Relaxed structures: CrPC

In CrPC, every Cr atom was replaced by Fe or Nb. Each began in the structure of CrPC, and the atoms and the lattice relaxed within its symmetry.

FePC (R-3m), spin-polarized, relaxed in rev-vdW-DF2 (VASP):
{"group": "R-3m", "cell": {"a": 2.543, "c": 39.175}, "sites": [["C", "6c", 0, 0, 0.3333], ["Fe", "6c", 0, 0, 0.0816], ["P", "6c", 0, 0, 0.2085]]}

NbPC (R-3m), held on the lattice of CrPC, relaxed in rev-vdW-DF2 (VASP):
{"group": "R-3m", "cell": {"a": 2.633, "c": 32.635}, "sites": [["C", "6c", 0, 0, 0.3268], ["Nb", "6c", 0, 0, 0.0661], ["P", "6c", 0, 0, 0.2037]]}
